Relaxed structures: LuTiSi

One point defect at a time was put into LuTiSi: Ti vacancy; Si-on-Ti antisite; O interstitial. The perfect cell has 24 atoms. Its lattice was held, and the atoms relaxed.

LuTiSi (P4/nmm), relaxed in r2SCAN:
{"group": "P4/nmm", "origin": 2, "cell": {"a": 3.971, "c": 7.374}, "sites": [["Lu", "2c", 0.25, 0.25, 0.6561], ["Si", "2c", 0.25, 0.25, 0.2474], ["Ti", "2a", 0.25, 0.75, 0]]}

A neutral Ti vacancy in LuTiSi (P4/nmm), 24-atom cell, relaxed in r2SCAN:
{"group": "I-4m2", "cell": {"a": 7.942, "c": 14.747}, "sites": [["Lu", "8i", 0, 0.2447, 0.6726], ["Lu", "8i", 0, 0.2448, 0.1712], ["Si", "8i", 0, 0.2546, 0.8803], ["Si", "8i", 0, 0.2552, 0.3732], ["Ti", "2a", 0, 0, 0], ["Ti", "4f", 0, 0.5, 0.0027], ["Ti", "8g", 0.2393, 0.2393, 0.5]]}

A neutral Ti vacancy in LuTiSi (P4/nmm), 24-atom cell, relaxed in PBE:
{"group": "I-4m2", "cell": {"a": 7.96, "c": 14.798}, "sites": [["Lu", "8i", 0, 0.2444, 0.6717], ["Lu", "8i", 0, 0.2451, 0.1731], ["Si", "8i", 0, 0.2549, 0.3809], ["Si", "8i", 0, 0.2555, 0.8732], ["Ti", "2b", 0, 0, 0.5], ["Ti", "4f", 0, 0.5, 0.5031], ["Ti", "8g", 0.2387, 0.2387, 0]]}

A neutral Si-on-Ti antisite in LuTiSi (P4/nmm), 24-atom cell, relaxed in r2SCAN:
{"group": "I-4m2", "cell": {"a": 7.942, "c": 14.747}, "sites": [["Lu", "8i", 0, 0.245, 0.1713], ["Lu", "8i", 0, 0.249, 0.6721], ["Si", "2b", 0, 0, 0.5], ["Si", "8i", 0, 0.2541, 0.37], ["Si", "8i", 0, 0.2546, 0.8819], ["Ti", "2a", 0, 0, 0], ["Ti", "4f", 0, 0.5, 0.0047], ["Ti", "8g", 0.2345, 0.2345, 0.5]]}

A neutral Si-on-Ti antisite in LuTiSi (P4/nmm), 24-atom cell, relaxed in PBE:
{"group": "I-4m2", "cell": {"a": 7.96, "c": 14.798}, "sites": [["Lu", "8i", 0, 0.2448, 0.6718], ["Lu", "8i", 0, 0.2493, 0.1727], ["Si", "2a", 0, 0, 0], ["Si", "8i", 0, 0.254, 0.8704], ["Si", "8i", 0, 0.2546, 0.3823], ["Ti", "2b", 0, 0, 0.5], ["Ti", "4f", 0, 0.5, 0.5048], ["Ti", "8g", 0.2351, 0.2351, 0]]}

A neutral O interstitial in LuTiSi (P4/nmm), 24-atom cell, relaxed in r2SCAN:
{"group": "I4mm", "cell": {"a": 7.942, "c": 14.747}, "sites": [["Lu", "2a", 0, 0, 0.4343], ["Lu", "2a", 0, 0, 0.9242], ["Lu", "4b", 0, 0.5, 0.4276], ["Lu", "8c", 0.2499, 0.2499, 0.0842], ["O", "2a", 0, 0, 0.2893], ["Si", "2a", 0, 0, 0.116], ["Si", "2a", 0, 0, 0.6349], ["Si", "4b", 0, 0.5, 0.1321], ["Si", "8c", 0.2469, 0.2469, 0.881], ["Ti", "8d", 0, 0.2495, 0.2544], ["Ti", "8d", 0, 0.2502, 0.7564]]}

A neutral O interstitial in LuTiSi (P4/nmm), 24-atom cell, relaxed in PBE:
{"group": "I4mm", "cell": {"a": 7.96, "c": 14.798}, "sites": [["Lu", "2a", 0, 0, 0.4348], ["Lu", "2a", 0, 0, 0.9249], ["Lu", "4b", 0, 0.5, 0.4282], ["Lu", "8c", 0.2497, 0.2497, 0.0839], ["O", "2a", 0, 0, 0.2886], ["Si", "2a", 0, 0, 0.1169], ["Si", "2a", 0, 0, 0.6349], ["Si", "4b", 0, 0.5, 0.1324], ["Si", "8c", 0.2469, 0.2469, 0.8805], ["Ti", "8d", 0, 0.25, 0.7562], ["Ti", "8d", 0, 0.25, 0.2546]]}
